Relaxed structures: Ga2Al2BN5

The amount of Si in Ga2Al2BN5 was varied, by putting it in place of one N atom (site 1 of 5) in cells of 20 and 10 atoms. In each cell the atoms and the lattice relaxed.

Ga2Al2BN5 (Imm2), relaxed in PBEsol:
{"group": "Imm2", "cell": {"a": 2.998, "b": 3.002, "c": 21.79}, "sites": [["Al", "2a", 0, 0, 0.2095], ["Al", "2a", 0, 0, 0.9971], ["B", "2a", 0, 0, 0.7988], ["Ga", "2a", 0, 0, 0.391], ["Ga", "2a", 0, 0, 0.6034], ["N", "2b", 0, 0.5, 0.1585], ["N", "2b", 0, 0.5, 0.336], ["N", "2b", 0, 0.5, 0.5484], ["N", "2b", 0, 0.5, 0.7612], ["N", "2b", 0, 0.5, 0.9461]]}

Si substituting for N (site 1 of 5) in Ga2Al2BN5 (Imm2), 10% Si, spin-polarized, relaxed in r2SCAN:
20
Lattice="3.0551 3.0529 0 -3.0553 3.0531 0 1.5277 -1.5266 11.4552" pbc="T T T"
N -1.528 3.053 1.056
Si 1.528 3.053 1.185
Ga 1.527 1.389 2.627
Ga -1.528 1.664 2.627
N 0 1.527 3.846
N 0 4.58 3.846
Al 0.021 3.053 4.925
Al 3.034 3.053 4.925
N 1.528 0 6.008
N 1.528 3.053 6.041
B 1.529 1.531 6.839
B 1.526 4.574 6.839
N 3.055 1.526 7.638
N 0 1.527 7.669
Ga 3.055 3.029 8.825
Ga 0 3.077 8.825
N 1.528 0 10.016
N 1.528 3.053 10.016
Al -1.385 1.527 11.126
Al 1.385 1.527 11.126

Si substituting for N (site 1 of 5) in Ga2Al2BN5 (Imm2), 10% Si, spin-polarized, relaxed in PBEsol:
20
Lattice="3.0435 3.0445 0 -3.044 3.045 0 1.522 -1.5225 11.5064" pbc="T T T"
N -1.522 3.045 1.064
Si 1.522 3.045 1.194
Ga 1.522 1.379 2.649
Ga -1.522 1.666 2.649
N 0 1.522 3.866
N 0 4.567 3.865
Al 0.021 3.045 4.955
Al 3.023 3.044 4.955
N 1.522 0 6.052
N 1.522 3.045 6.084
B 1.522 1.527 6.872
B 1.521 4.562 6.872
N 0 1.522 7.69
N 3.044 1.522 7.662
Ga 3.043 3.022 8.856
Ga 0 3.067 8.856
N 1.522 0 10.05
N 1.522 3.045 10.05
Al -1.376 1.522 11.165
Al 1.376 1.522 11.165

Si substituting for N (site 1 of 5) in Ga2Al2BN5 (Imm2), 20% Si, relaxed in r2SCAN:
10
Lattice="-3.0161 0 0 0 -2.9931 0 1.5081 1.4966 12.3864" pbc="T T T"
Si -1.508 0 1.239
Ga -1.508 -1.497 3.143
N 0 -1.497 4.35
Al 0 0 5.453
N -1.508 0 6.569
B -1.508 -1.497 7.395
N 0 -1.497 8.218
Ga 0 0 9.416
N -1.508 0 10.614
Al -1.508 -1.497 11.728

Si substituting for N (site 1 of 5) in Ga2Al2BN5 (Imm2), 20% Si, relaxed in PBEsol:
10
Lattice="-2.9882 0 0 0 -2.9869 0 1.4941 1.4934 12.4936" pbc="T T T"
Si -1.494 0 1.259
Ga -1.494 -1.493 3.177
N 0 -1.493 4.395
Al 0 0 5.508
N -1.494 0 6.644
B -1.494 -1.493 7.463
N 0 -1.493 8.277
Ga 0 0 9.483
N -1.494 0 10.695
Al -1.494 -1.493 11.814

Si substituting for N (site 1 of 5) in Ga2Al2BN5 (Imm2), 20% Si, relaxed in HSE06:
10
Lattice="-3.0131 0 0 0 -2.9885 0 1.5066 1.4942 12.3555" pbc="T T T"
Si -1.507 0 1.239
Ga -1.507 -1.494 3.133
N 0 -1.494 4.337
Al 0 0 5.44
N -1.507 0 6.558
B -1.507 -1.494 7.376
N 0 -1.494 8.192
Ga 0 0 9.389
N -1.507 0 10.587
Al -1.507 -1.494 11.705
